Relaxed structures: SrCo2Ga5

Films of SrCo2Ga5 with (100) faces were cut to different thicknesses. Each has the bulk's composition, and bare surfaces. Indices refer to the conventional cell of the ordered crystal (Immm). The in-plane lattice was held at the bulk's, and all atoms relaxed.

SrCo2Ga5 (Immm), relaxed in r2SCAN+rVV10:
{"group": "Immm", "cell": {"a": 3.99, "b": 6.838, "c": 9.997}, "sites": [["Co", "4j", 0, 0.5, 0.2248], ["Ga", "2d", 0, 0.5, 0], ["Ga", "8l", 0, 0.1933, 0.3345], ["Sr", "2a", 0, 0, 0]]}

The (100) surface of SrCo2Ga5 (Immm), 4.0 Å film, relaxed in r2SCAN:
16
Lattice="6.8547 0 0 0 10.0802 0 0 0 14.9819" pbc="T T F"
Sr 3.427 5.04 6.151
Ga 1.747 1.38 6.494
Ga 5.108 1.38 6.494
Ga 1.747 8.7 6.494
Ga 5.108 8.7 6.494
Ga 0 5.04 6.779
Co 0 2.757 7.116
Co 0 7.324 7.116
Co 3.427 2.283 7.866
Co 3.427 7.797 7.866
Ga 3.427 0 8.203
Ga 1.681 3.66 8.488
Ga 5.174 3.66 8.488
Ga 1.681 6.42 8.488
Ga 5.174 6.42 8.488
Sr 0 0 8.831

The (100) surface of SrCo2Ga5 (Immm), 4.0 Å film, relaxed in PBEsol:
16
Lattice="6.8532 0 0 0 9.9392 0 0 0 14.9819" pbc="T T F"
Sr 3.427 4.97 6.231
Ga 1.776 1.37 6.458
Ga 5.078 1.37 6.458
Ga 1.776 8.569 6.458
Ga 5.078 8.569 6.458
Ga 0 4.97 6.741
Co 0 2.697 7.114
Co 0 7.242 7.114
Co 3.427 2.272 7.868
Co 3.427 7.667 7.868
Ga 3.427 0 8.241
Ga 1.651 3.6 8.524
Ga 5.202 3.6 8.524
Ga 1.651 6.34 8.524
Ga 5.202 6.34 8.524
Sr 0 0 8.751

The (100) surface of SrCo2Ga5 (Immm), 4.0 Å film, relaxed in r2SCAN+rVV10:
16
Lattice="6.8394 0 0 0 9.995 0 0 0 14.9819" pbc="T T F"
Sr 3.42 4.998 6.162
Ga 1.757 1.369 6.477
Ga 5.083 1.369 6.477
Ga 1.757 8.626 6.477
Ga 5.083 8.626 6.477
Ga 0 4.998 6.764
Co 0 2.723 7.112
Co 0 7.272 7.112
Co 3.42 2.274 7.87
Co 3.42 7.721 7.87
Ga 3.42 0 8.218
Ga 1.663 3.629 8.505
Ga 5.176 3.629 8.505
Ga 1.663 6.366 8.505
Ga 5.176 6.366 8.505
Sr 0 0 8.82

The (100) surface of SrCo2Ga5 (Immm), 5.9 Å film, relaxed in r2SCAN:
24
Lattice="6.8547 0 0 0 10.0802 0 0 0 16.9638" pbc="T T F"
Sr 3.427 5.04 6.31
Ga 0 5.04 6.4
Ga 2.037 1.663 6.591
Ga 4.818 1.663 6.591
Ga 2.037 8.417 6.591
Ga 4.818 8.417 6.591
Co 0 2.786 6.832
Co 0 7.294 6.832
Sr 0 0 8.482
Ga 3.427 0 8.482
Co 3.427 2.319 8.482
Ga 1.453 3.675 8.482
Ga 5.402 3.675 8.482
Ga 1.453 6.405 8.482
Ga 5.402 6.405 8.482
Co 3.427 7.762 8.482
Co 0 2.786 10.132
Co 0 7.294 10.132
Ga 2.037 1.663 10.373
Ga 4.818 1.663 10.373
Ga 2.037 8.417 10.373
Ga 4.818 8.417 10.373
Ga 0 5.04 10.563
Sr 3.427 5.04 10.653

The (100) surface of SrCo2Ga5 (Immm), 5.9 Å film, relaxed in PBEsol:
24
Lattice="6.8532 0 0 0 9.9392 0 0 0 16.9638" pbc="T T F"
Ga 0 4.97 6.403
Sr 3.427 4.97 6.359
Ga 2.028 1.585 6.596
Ga 4.825 1.585 6.596
Ga 2.028 8.354 6.596
Ga 4.825 8.354 6.596
Co 0 2.717 6.858
Co 0 7.222 6.858
Sr 0 0 8.482
Ga 3.427 0 8.482
Co 3.427 2.307 8.482
Ga 1.457 3.623 8.482
Ga 5.397 3.623 8.482
Ga 1.457 6.316 8.482
Ga 5.397 6.316 8.482
Co 3.427 7.632 8.482
Co 0 2.717 10.105
Co 0 7.222 10.105
Ga 2.028 1.585 10.368
Ga 4.825 1.585 10.368
Ga 2.028 8.354 10.368
Ga 4.825 8.354 10.368
Ga 0 4.97 10.561
Sr 3.427 4.97 10.605

The (100) surface of SrCo2Ga5 (Immm), 5.9 Å film, relaxed in r2SCAN+rVV10:
24
Lattice="6.8394 0 0 0 9.995 0 0 0 16.9638" pbc="T T F"
Sr 3.42 4.998 6.308
Ga 0 4.998 6.404
Ga 2.035 1.625 6.59
Ga 4.805 1.625 6.59
Ga 2.035 8.37 6.59
Ga 4.805 8.37 6.59
Co 0 2.747 6.842
Co 0 7.248 6.842
Sr 0 0 8.482
Ga 3.42 0 8.482
Co 3.42 2.309 8.482
Ga 1.451 3.644 8.482
Ga 5.388 3.644 8.482
Ga 1.451 6.351 8.482
Ga 5.388 6.351 8.482
Co 3.42 7.687 8.482
Co 0 2.747 10.122
Co 0 7.248 10.122
Ga 2.035 1.625 10.374
Ga 4.805 1.625 10.374
Ga 2.035 8.37 10.374
Ga 4.805 8.37 10.374
Ga 0 4.998 10.56
Sr 3.42 4.998 10.656

The (100) surface of SrCo2Ga5 (Immm), 7.9 Å film, relaxed in r2SCAN:
32
Lattice="6.8547 0 0 0 10.0802 0 0 0 18.9457" pbc="T T F"
Ga 0 5.04 6.345
Sr 3.427 5.04 6.394
Ga 2.122 1.912 6.471
Ga 4.732 1.912 6.471
Ga 2.122 8.168 6.471
Ga 4.732 8.168 6.471
Co 0 2.81 6.655
Co 0 7.27 6.655
Sr 0 0 8.277
Ga 3.427 0 8.428
Co 3.427 2.29 8.512
Ga 1.358 3.521 8.526
Ga 5.497 3.521 8.526
Ga 1.358 6.559 8.526
Ga 5.497 6.559 8.526
Co 3.427 7.79 8.512
Ga 2.069 1.519 10.42
Ga 4.785 1.519 10.42
Co 0 2.75 10.434
Co 0 7.33 10.434
Ga 2.069 8.561 10.42
Ga 4.785 8.561 10.42
Ga 0 5.04 10.517
Sr 3.427 5.04 10.669
Co 3.427 2.23 12.291
Co 3.427 7.85 12.291
Ga 1.305 3.128 12.475
Ga 5.55 3.128 12.475
Ga 1.305 6.952 12.475
Ga 5.55 6.952 12.475
Sr 0 0 12.552
Ga 3.427 0 12.601

The (100) surface of SrCo2Ga5 (Immm), 7.9 Å film, relaxed in PBEsol:
32
Lattice="6.8532 0 0 0 9.9392 0 0 0 18.9457" pbc="T T F"
Ga 0 4.97 6.399
Sr 3.427 4.97 6.443
Ga 2.089 1.643 6.611
Ga 4.764 1.643 6.611
Ga 2.089 8.297 6.611
Ga 4.764 8.297 6.611
Co 0 2.719 6.742
Co 0 7.221 6.742
Sr 0 0 8.409
Ga 3.427 0 8.442
Ga 1.391 3.526 8.496
Ga 5.462 3.526 8.496
Ga 1.391 6.413 8.496
Ga 5.462 6.413 8.496
Co 3.427 2.304 8.645
Co 3.427 7.635 8.645
Co 0 2.665 10.301
Co 0 7.274 10.301
Ga 2.036 1.443 10.449
Ga 4.818 1.443 10.449
Ga 2.036 8.496 10.449
Ga 4.818 8.496 10.449
Ga 0 4.97 10.504
Sr 3.427 4.97 10.537
Co 3.427 2.251 12.204
Co 3.427 7.688 12.204
Ga 1.337 3.327 12.335
Ga 5.516 3.327 12.335
Ga 1.337 6.612 12.335
Ga 5.516 6.612 12.335
Sr 0 0 12.503
Ga 3.427 0 12.546

The (100) surface of SrCo2Ga5 (Immm), 7.9 Å film, relaxed in r2SCAN+rVV10:
32
Lattice="6.8394 0 0 0 9.995 0 0 0 18.9457" pbc="T T F"
Ga 0 4.998 6.378
Sr 3.42 4.998 6.376
Ga 2.124 1.809 6.549
Ga 4.716 1.809 6.549
Ga 2.124 8.186 6.549
Ga 4.716 8.186 6.549
Co 0 2.763 6.723
Co 0 7.232 6.723
Sr 0 0 8.312
Ga 3.42 0 8.405
Ga 1.382 3.552 8.516
Ga 5.457 3.552 8.516
Ga 1.382 6.443 8.516
Ga 5.457 6.443 8.516
Co 3.42 2.303 8.616
Co 3.42 7.692 8.616
Co 0 2.695 10.33
Co 0 7.3 10.33
Ga 2.038 1.445 10.43
Ga 4.802 1.445 10.43
Ga 2.038 8.55 10.43
Ga 4.802 8.55 10.43
Ga 0 4.998 10.541
Sr 3.42 4.998 10.633
Co 3.42 2.235 12.222
Co 3.42 7.76 12.222
Ga 1.296 3.189 12.397
Ga 5.543 3.189 12.397
Ga 1.296 6.806 12.397
Ga 5.543 6.806 12.397
Sr 0 0 12.569
Ga 3.42 0 12.567

The (100) surface of SrCo2Ga5 (Immm), 9.9 Å film, relaxed in r2SCAN:
40
Lattice="6.8547 0 0 0 10.0802 0 0 0 20.9276" pbc="T T F"
Ga 0 5.04 6.401
Sr 3.427 5.04 6.415
Ga 2.03 1.522 6.527
Ga 4.824 1.522 6.527
Ga 2.03 8.558 6.527
Ga 4.824 8.558 6.527
Co 0 2.756 6.623
Co 0 7.325 6.623
Co 3.427 2.28 8.443
Co 3.427 7.8 8.443
Sr 0 0 8.511
Ga 3.427 0 8.532
Ga 1.346 3.436 8.458
Ga 5.509 3.436 8.458
Ga 1.346 6.645 8.458
Ga 5.509 6.645 8.458
Ga 2.116 1.712 10.464
Ga 4.738 1.712 10.464
Co 0 2.778 10.464
Ga 0 5.04 10.464
Sr 3.427 5.04 10.464
Co 0 7.303 10.464
Ga 2.116 8.369 10.464
Ga 4.738 8.369 10.464
Sr 0 0 12.417
Ga 3.427 0 12.395
Co 3.427 2.28 12.485
Ga 1.346 3.436 12.47
Ga 5.509 3.436 12.47
Ga 1.346 6.645 12.47
Ga 5.509 6.645 12.47
Co 3.427 7.8 12.485
Co 0 2.756 14.305
Co 0 7.325 14.305
Ga 2.03 1.522 14.401
Ga 4.824 1.522 14.401
Ga 2.03 8.558 14.401
Ga 4.824 8.558 14.401
Ga 0 5.04 14.527
Sr 3.427 5.04 14.512

The (100) surface of SrCo2Ga5 (Immm), 9.9 Å film, relaxed in PBEsol:
40
Lattice="6.8532 0 0 0 9.9392 0 0 0 20.9276" pbc="T T F"
Ga 0 4.97 6.425
Sr 3.427 4.97 6.481
Ga 2.025 1.455 6.569
Ga 4.828 1.455 6.569
Ga 2.025 8.484 6.569
Ga 4.828 8.484 6.569
Co 0 2.687 6.696
Co 0 7.252 6.696
Co 3.427 2.281 8.436
Co 3.427 7.659 8.436
Ga 1.355 3.439 8.492
Ga 5.498 3.439 8.492
Ga 1.355 6.5 8.492
Ga 5.498 6.5 8.492
Sr 0 0 8.551
Ga 3.427 0 8.608
Ga 2.121 1.673 10.464
Ga 4.732 1.673 10.464
Co 0 2.702 10.464
Ga 0 4.97 10.464
Sr 3.427 4.97 10.464
Co 0 7.237 10.464
Ga 2.121 8.266 10.464
Ga 4.732 8.266 10.464
Ga 3.427 0 12.319
Sr 0 0 12.377
Ga 1.355 3.439 12.436
Ga 5.498 3.439 12.436
Ga 1.355 6.5 12.436
Ga 5.498 6.5 12.436
Co 3.427 2.281 12.491
Co 3.427 7.659 12.491
Co 0 2.687 14.232
Co 0 7.252 14.232
Ga 2.025 1.455 14.359
Ga 4.828 1.455 14.359
Sr 3.427 4.97 14.446
Ga 2.025 8.484 14.359
Ga 4.828 8.484 14.359
Ga 0 4.97 14.503

The (100) surface of SrCo2Ga5 (Immm), 9.9 Å film, relaxed in r2SCAN+rVV10:
40
Lattice="6.8394 0 0 0 9.995 0 0 0 20.9276" pbc="T T F"
Ga 0 4.998 6.41
Sr 3.42 4.998 6.419
Ga 2.03 1.486 6.54
Ga 4.81 1.486 6.54
Ga 2.03 8.509 6.54
Ga 4.81 8.509 6.54
Co 0 2.717 6.647
Co 0 7.278 6.647
Co 3.42 2.276 8.439
Co 3.42 7.719 8.439
Sr 0 0 8.529
Ga 1.344 3.425 8.471
Ga 5.495 3.425 8.471
Ga 1.344 6.57 8.471
Ga 5.495 6.57 8.471
Ga 3.42 0 8.574
Ga 2.115 1.692 10.464
Ga 4.724 1.692 10.464
Co 0 2.738 10.464
Ga 0 4.998 10.464
Sr 3.42 4.998 10.464
Co 0 7.257 10.464
Ga 2.115 8.303 10.464
Ga 4.724 8.303 10.464
Sr 0 0 12.399
Ga 3.42 0 12.354
Co 3.42 2.276 12.489
Ga 1.344 3.425 12.457
Ga 5.495 3.425 12.457
Ga 1.344 6.57 12.457
Ga 5.495 6.57 12.457
Co 3.42 7.719 12.489
Co 0 2.717 14.28
Co 0 7.278 14.28
Ga 2.03 1.486 14.387
Ga 4.81 1.486 14.387
Ga 2.03 8.509 14.387
Ga 4.81 8.509 14.387
Ga 0 4.998 14.517
Sr 3.42 4.998 14.508
